Relaxed structures: Pb2O3

In Pb2O3, one Pb atom in 16 (6-fold site) was replaced by Ge or Sb. All runs used one cell of 40 atoms, in which the atoms and the lattice relaxed.

Ge substituting for Pb (6-fold site) in Pb2O3 (R-3), 1 in 16, relaxed in PBEsol:
{"group": "R3", "cell": {"a": 11.351, "c": 17.739}, "sites": [["Ge", "3a", 0, 0, 0.3318], ["O", "9b", 0.0065, 0.6832, 0.0692], ["O", "9b", 0.0086, 0.162, 0.7363], ["O", "9b", 0.01, 0.1934, 0.0705], ["O", "9b", 0.0163, 0.3469, 0.5991], ["O", "9b", 0.0172, 0.8446, 0.6008], ["O", "9b", 0.1431, 0.1358, 0.2665], ["O", "9b", 0.1468, 0.0116, 0.3904], ["O", "9b", 0.15, 0.6694, 0.5998], ["Pb", "3a", 0, 0, 0.1266], ["Pb", "3a", 0, 0, 0.6636], ["Pb", "3a", 0, 0, 0.8739], ["Pb", "9b", 0.0048, 0.5021, 0.8763], ["Pb", "9b", 0.0147, 0.5048, 0.1241], ["Pb", "9b", 0.1661, 0.3342, 0.6738], ["Pb", "9b", 0.17, 0.8271, 0.9945]]}

Ge substituting for Pb (6-fold site) in Pb2O3 (R-3), 1 in 16, relaxed in r2SCAN (doubtful: it relaxed to a cell whose proportions differ from the given one's by over 8%):
{"group": "R3", "cell": {"a": 11.208, "c": 19.394}, "sites": [["Ge", "3a", 0, 0, 0.3327], ["O", "9b", 0.0014, 0.8198, 0.9386], ["O", "9b", 0.0035, 0.6788, 0.0623], ["O", "9b", 0.0057, 0.1842, 0.0617], ["O", "9b", 0.0066, 0.1664, 0.7284], ["O", "9b", 0.009, 0.8402, 0.6069], ["O", "9b", 0.0108, 0.3441, 0.6048], ["O", "9b", 0.1445, 0.1389, 0.2759], ["O", "9b", 0.1458, 0.0075, 0.3877], ["Pb", "3a", 0, 0, 0.1154], ["Pb", "3a", 0, 0, 0.6666], ["Pb", "3a", 0, 0, 0.8838], ["Pb", "9b", 0.0082, 0.5047, 0.8854], ["Pb", "9b", 0.0134, 0.5053, 0.1152], ["Pb", "9b", 0.1669, 0.3342, 0.6689], ["Pb", "9b", 0.171, 0.8279, 0.998]]}

Sb substituting for Pb (6-fold site) in Pb2O3 (R-3), 1 in 16, relaxed in PBEsol:
{"group": "R3", "cell": {"a": 11.558, "c": 17.122}, "sites": [["O", "9b", 0.0069, 0.6869, 0.0716], ["O", "9b", 0.0101, 0.1945, 0.0727], ["O", "9b", 0.0109, 0.157, 0.7394], ["O", "9b", 0.018, 0.3472, 0.5969], ["O", "9b", 0.0214, 0.8481, 0.5972], ["O", "9b", 0.1449, 0.1378, 0.2643], ["O", "9b", 0.1493, 0.6764, 0.5942], ["O", "9b", 0.1554, 0.0175, 0.3972], ["Pb", "3a", 0, 0, 0.1279], ["Pb", "3a", 0, 0, 0.6596], ["Pb", "3a", 0, 0, 0.8677], ["Pb", "9b", 0.0006, 0.4986, 0.8712], ["Pb", "9b", 0.0015, 0.499, 0.3428], ["Pb", "9b", 0.0052, 0.5037, 0.1305], ["Pb", "9b", 0.1651, 0.8301, 0.9914], ["Sb", "3a", 0, 0, 0.3363]]}

Sb substituting for Pb (6-fold site) in Pb2O3 (R-3), 1 in 16, relaxed in r2SCAN (doubtful: it relaxed to a cell whose proportions differ from the given one's by over 8%):
{"group": "R3", "cell": {"a": 11.398, "c": 18.653}, "sites": [["O", "9b", 0.0039, 0.6786, 0.0637], ["O", "9b", 0.004, 0.183, 0.0644], ["O", "9b", 0.0076, 0.1634, 0.7312], ["O", "9b", 0.0102, 0.3429, 0.6035], ["O", "9b", 0.0109, 0.8427, 0.604], ["O", "9b", 0.1486, 0.1421, 0.2725], ["O", "9b", 0.1521, 0.01, 0.3922], ["O", "9b", 0.1537, 0.67, 0.6016], ["Pb", "3a", 0, 0, 0.1201], ["Pb", "3a", 0, 0, 0.6651], ["Pb", "3a", 0, 0, 0.8786], ["Pb", "9b", 0.001, 0.5, 0.3367], ["Pb", "9b", 0.002, 0.5004, 0.8808], ["Pb", "9b", 0.0054, 0.5028, 0.1199], ["Pb", "9b", 0.1664, 0.8318, 0.9968], ["Sb", "3a", 0, 0, 0.3341]]}
